Na2V6O13 (C2/m)

The starting structure is Materials Project mp-753267.

VASP relaxed the atoms and the lattice in PBE+U, with PBE PAW potentials (O, Na_pv, V_pv), a 520 eV cutoff, Gaussian smearing of 0.05 eV, U = 3.25 eV on V d and 6×6×2 k-points along the computed cell's own vectors. r2SCAN was run once at that geometry, with no U, from the same starting spins. The spins are collinear and spin–orbit coupling is left out, so no moment has an orbital part. An atom's moment is the part within a sphere round it, so the atoms' moments needn't add up to the cell's. In a test, such moments on V to Ni lay typically 0.2 to 0.4 μB from measured ordered moments. In a test, a search of spin orders like the one below ended with antiparallel spins for three in four known antiferromagnets, and with parallel ones for seven in eight ferromagnets.

Computing times, on virtual CPUs of a shared server
Method | k-points | Work | Runs | Total CPU time
PBE+U (VASP) | 6×6×2 | 1 cell of 21 atoms, relaxed | 6 | 6.1 h
r2SCAN (VASP) | 6×6×2 | 1 cell of 21 atoms, fixed geometry | 1 | 99 min
A total includes any relaxation, mostly from another method's geometry, and further runs for band edges, spin states, other properties or references, whose cells and meshes can differ.

In a metal, r2SCAN tends to overstate moments. The PBE+U formation energy is against the pure elements, each relaxed by the same method but with no U on V. It includes the fitted corrections of Wang et al. (2021) that the Materials Project uses: −0.687 eV for each O and −1.700 eV for each V. In a test on known compounds, such values lay typically 0.05 eV per atom from measured enthalpies, and over 0.18 in one case of ten. It doesn't show whether the crystal is stable against other compounds.

The crystal is monoclinic, C2/m (No. 12), with a = 12.171 Å, b = 3.771 Å, c = 10.909 Å, β = 99.3°. These and the sites are of the conventional cell, and the computed one has 21 atoms.

Element | Site | Position | Spin moment in PBE+U (μB) | Spin moment in r2SCAN (μB)
O | 4i | 0.6069, 0, 0.2981 | −0.08 | −0.11
O | 4i | 0.4320, 0, 0.0749 | −0.06 | −0.08
O | 4i | 0.1166, 0, 0.1203 | −0.07 | −0.07
O | 4i | 1/3, 0, 0.2849 | −0.10 | −0.10
O | 4i | 0.1827, 0, 0.5028 | −0.03 | −0.03
O | 4i | 0.7539, 0, 0.0905 | 0.01 | 0.01
O | 2d | 0, 1/2, 1/2 | −0.01 | 0.00
Na | 4i | 0.0503, 0, 0.6578 | 0.00 | 0.00
V | 4i | 0.3508, 0, 0.5437 | 1.04 | 0.99
V | 4i | 0.5902, 0, 0.1075 | 1.16 | 1.32
V | 4i | 0.2866, 0, 0.1324 | 1.03 | 0.91

Property | Method and value
Net spin moment of the 21-atom cell | PBE+U gives 6.00 μB, r2SCAN gives 6.00 μB
Formation energy | PBE+U gives −2.411 eV/atom
Volume | PBE+U gives 11.77 Å³ per atom

In PBE+U the state given has parallel spins, and no gap or one of under 0.1 eV. Its spins started with sizes of 3 μB on V. The crystal was first relaxed from a start with parallel spins, and two other patterns of signs were then tried at that geometry. The first state is the one given. The nearest other had antiparallel spins that don't cancel, with a net moment of 2.26 μB for this cell, and lay 6 meV per atom of V above it. So small a difference leaves the true order open. The relaxation kept the symmetry of the atoms and their starting spins. Any distortions of under 0.02 Å were then averaged out.